Relaxed structures: CsKGe2As2

In CsKGe2As2, every As atom was replaced by P, Sb or Bi. Each began in the structure of CsKGe2As2, and the atoms and the lattice relaxed within its symmetry.

CsKGe2As2 (P3m1), relaxed in LDA (ABINIT):
{"group": "P3m1", "cell": {"a": 3.886, "c": 12.54}, "sites": [["As", "1a", 0, 0, 0.6682], ["As", "1b", "1/3", "2/3", 0.1929], ["Cs", "1a", 0, 0, 0.9847], ["Ge", "1c", "2/3", "1/3", 0.2866], ["Ge", "1c", "2/3", "1/3", 0.7618], ["K", "1b", "1/3", "2/3", 0.4844]]}

CsKGe2As2 (P3m1), relaxed in LAK (VASP):
{"group": "P3m1", "cell": {"a": 4.013, "c": 13.16}, "sites": [["As", "1a", 0, 0, 0.668], ["As", "1b", "1/3", "2/3", 0.1975], ["Cs", "1a", 0, 0, 0.9841], ["Ge", "1c", "2/3", "1/3", 0.2873], ["Ge", "1c", "2/3", "1/3", 0.7579], ["K", "1b", "1/3", "2/3", 0.484]]}

CsKGe2P2 (P3m1), relaxed in PBEsol (GPAW):
{"group": "P3m1", "cell": {"a": 3.785, "c": 12.744}, "sites": [["Cs", "1a", 0, 0, 0.9882], ["Ge", "1c", "2/3", "1/3", 0.2813], ["Ge", "1c", "2/3", "1/3", 0.7587], ["K", "1b", "1/3", "2/3", 0.488], ["P", "1a", 0, 0, 0.6699], ["P", "1b", "1/3", "2/3", 0.1926]]}

CsKGe2P2 (P3m1), relaxed in LDA (ABINIT):
{"group": "P3m1", "cell": {"a": 3.739, "c": 12.519}, "sites": [["Cs", "1a", 0, 0, 0.9879], ["Ge", "1c", "2/3", "1/3", 0.2825], ["Ge", "1c", "2/3", "1/3", 0.7583], ["K", "1b", "1/3", "2/3", 0.4876], ["P", "1a", 0, 0, 0.669], ["P", "1b", "1/3", "2/3", 0.1933]]}

CsKGe2P2 (P3m1), relaxed in LAK (VASP):
{"group": "P3m1", "cell": {"a": 3.856, "c": 13.068}, "sites": [["Cs", "1a", 0, 0, 0.9881], ["Ge", "1c", "2/3", "1/3", 0.2831], ["Ge", "1c", "2/3", "1/3", 0.7538], ["K", "1b", "1/3", "2/3", 0.4878], ["P", "1a", 0, 0, 0.6682], ["P", "1b", "1/3", "2/3", 0.1977]]}

CsKGe2Sb2 (P3m1), relaxed in PBEsol (GPAW):
{"group": "P3m1", "cell": {"a": 4.165, "c": 13.254}, "sites": [["Cs", "1a", 0, 0, 0.9758], ["Ge", "1c", "2/3", "1/3", 0.292], ["Ge", "1c", "2/3", "1/3", 0.7697], ["K", "1b", "1/3", "2/3", 0.4759], ["Sb", "1a", 0, 0, 0.6717], ["Sb", "1b", "1/3", "2/3", 0.1937]]}

CsKGe2Sb2 (P3m1), relaxed in LDA (ABINIT):
{"group": "P3m1", "cell": {"a": 4.128, "c": 12.972}, "sites": [["Cs", "1a", 0, 0, 0.9759], ["Ge", "1c", "2/3", "1/3", 0.2934], ["Ge", "1c", "2/3", "1/3", 0.7694], ["K", "1b", "1/3", "2/3", 0.476], ["Sb", "1a", 0, 0, 0.6701], ["Sb", "1b", "1/3", "2/3", 0.1938]]}

CsKGe2Sb2 (P3m1), relaxed in LAK (VASP):
{"group": "P3m1", "cell": {"a": 4.284, "c": 13.637}, "sites": [["Cs", "1a", 0, 0, 0.9752], ["Ge", "1c", "2/3", "1/3", 0.2939], ["Ge", "1c", "2/3", "1/3", 0.7659], ["K", "1b", "1/3", "2/3", 0.4752], ["Sb", "1a", 0, 0, 0.6705], ["Sb", "1b", "1/3", "2/3", 0.1981]]}

CsKGe2Bi2 (P3m1), relaxed in PBEsol (GPAW):
{"group": "P3m1", "cell": {"a": 4.281, "c": 13.361}, "sites": [["Bi", "1a", 0, 0, 0.6717], ["Bi", "1b", "1/3", "2/3", 0.1934], ["Cs", "1a", 0, 0, 0.9726], ["Ge", "1c", "2/3", "1/3", 0.2952], ["Ge", "1c", "2/3", "1/3", 0.7732], ["K", "1b", "1/3", "2/3", 0.4726]]}

CsKGe2Bi2 (P3m1), relaxed in LDA (ABINIT):
{"group": "P3m1", "cell": {"a": 4.242, "c": 13.033}, "sites": [["Bi", "1a", 0, 0, 0.6696], ["Bi", "1b", "1/3", "2/3", 0.1931], ["Cs", "1a", 0, 0, 0.9732], ["Ge", "1c", "2/3", "1/3", 0.2967], ["Ge", "1c", "2/3", "1/3", 0.7727], ["K", "1b", "1/3", "2/3", 0.4733]]}

CsKGe2Bi2 (P3m1), relaxed in LAK (VASP):
{"group": "P3m1", "cell": {"a": 4.432, "c": 13.684}, "sites": [["Bi", "1a", 0, 0, 0.6699], ["Bi", "1b", "1/3", "2/3", 0.1972], ["Cs", "1a", 0, 0, 0.9724], ["Ge", "1c", "2/3", "1/3", 0.2973], ["Ge", "1c", "2/3", "1/3", 0.7696], ["K", "1b", "1/3", "2/3", 0.4724]]}

CsKGe2Sb2 (P3m1), held on the lattice of CsKGe2As2, relaxed in r2SCAN (VASP):
{"group": "P3m1", "cell": {"a": 3.949, "c": 13.002}, "sites": [["Cs", "1a", 0, 0, 0.9745], ["Ge", "1c", "2/3", "1/3", 0.2973], ["Ge", "1c", "2/3", "1/3", 0.7699], ["K", "1b", "1/3", "2/3", 0.4749], ["Sb", "1a", 0, 0, 0.6675], ["Sb", "1b", "1/3", "2/3", 0.1945]]}

CsKGe2Sb2 (P3m1), held on the lattice of CsKGe2As2, relaxed in PBEsol (GPAW):
{"group": "P3m1", "cell": {"a": 3.932, "c": 12.802}, "sites": [["Cs", "1a", 0, 0, 0.9748], ["Ge", "1c", "2/3", "1/3", 0.2971], ["Ge", "1c", "2/3", "1/3", 0.7722], ["K", "1b", "1/3", "2/3", 0.4752], ["Sb", "1a", 0, 0, 0.6674], ["Sb", "1b", "1/3", "2/3", 0.192]]}

CsKGe2Sb2 (P3m1), held on the lattice of CsKGe2As2, relaxed in LDA (ABINIT):
{"group": "P3m1", "cell": {"a": 3.886, "c": 12.541}, "sites": [["Cs", "1a", 0, 0, 0.9747], ["Ge", "1c", "2/3", "1/3", 0.2986], ["Ge", "1c", "2/3", "1/3", 0.7721], ["K", "1b", "1/3", "2/3", 0.4752], ["Sb", "1a", 0, 0, 0.6659], ["Sb", "1b", "1/3", "2/3", 0.1921]]}

CsKGe2Sb2 (P3m1), held on the lattice of CsKGe2As2, relaxed in LAK (VASP):
{"group": "P3m1", "cell": {"a": 4.013, "c": 13.16}, "sites": [["Cs", "1a", 0, 0, 0.9744], ["Ge", "1c", "2/3", "1/3", 0.2985], ["Ge", "1c", "2/3", "1/3", 0.7683], ["K", "1b", "1/3", "2/3", 0.4748], ["Sb", "1a", 0, 0, 0.6665], ["Sb", "1b", "1/3", "2/3", 0.1963]]}
